Trigonal Sr3MnTa2O9 from first principles

The starting structure is that of Ba3CdTa2O9 (P-3m1), with Cd replaced by Mn, and Ba replaced by Sr.

Method
VASP relaxed the atoms and the lattice in PBE+U, with PBE PAW potentials (O, Mn_pv, Sr_sv, Ta_pv), a 520 eV cutoff, Gaussian smearing of 0.05 eV, U = 3.9 eV on Mn d and 5×5×3 k-points along the computed cell's own vectors. r2SCAN was run once at that geometry, with no U, from the same starting spins. The spins are collinear and spin–orbit coupling is left out, so no moment has an orbital part. An atom's moment is the part within a sphere round it, so the atoms' moments needn't add up to the cell's. In a test, such moments on V to Ni lay typically 0.2 to 0.4 μB from measured ordered moments.

Computing times, on virtual CPUs of a shared Intel Xeon server
Method | k-points | Work | Runs | Total CPU time
PBE+U (VASP) | 5×5×3 | 1 cell of 15 atoms, relaxed | 2 | 7.9 min
r2SCAN (VASP) | 5×5×3 | 1 cell of 15 atoms, fixed geometry | 1 | 13 min
A total includes any relaxation, mostly from another method's geometry, and further runs for band edges, spin states, other properties or references, whose cells and meshes can differ.

A machine-learned potential finds that the relaxed structure, once disturbed, distorts and gains about 18 meV per atom or more. The PBE+U formation energy is against the pure elements, each relaxed by the same method but with no U on Mn. It includes the fitted corrections of Wang et al. (2021) that the Materials Project uses: −0.687 eV for each O and −1.668 eV for each Mn. In a test on known compounds, such values lay typically 0.05 eV per atom from measured enthalpies, and over 0.18 in one case of ten. It doesn't show whether the crystal is stable against other compounds.

Structure
The crystal is trigonal, P-3m1 (No. 164), with a = 5.772 Å, c = 7.117 Å. These and the sites are of the conventional cell, and the computed one has 15 atoms.

Element | Site | Position | Spin moment in PBE+U (μB) | Spin moment in r2SCAN (μB)
O | 6i | 0.1719, 0.3437, 0.3218 | 0.02 | 0.03
O | 3e | 0, 1/2, 0 | 0.00 | 0.00
Mn | 1b | 0, 0, 1/2 | 4.58 | 4.48
Sr | 2d | 2/3, 1/3, 0.3376 | 0.00 | 0.00
Sr | 1a | 0, 0, 0 | 0.00 | 0.00
Ta | 2d | 1/3, 2/3, 0.1737 | 0.04 | 0.06

Results
Net spin moment of the 15-atom cell: PBE+U gives 5.00 μB, r2SCAN gives 5.00 μB
Formation energy: PBE+U gives −3.276 eV/atom
Volume: PBE+U gives 13.69 Å³ per atom

In PBE+U the state given has parallel spins, and a gap at the computed k-points. Its spins started with sizes of 5 μB on Mn. The crystal was relaxed from a start with parallel spins. No other order was tried, so the true one is left open. The relaxation kept the symmetry of the atoms and their starting spins. Any distortions of under 0.02 Å were then averaged out.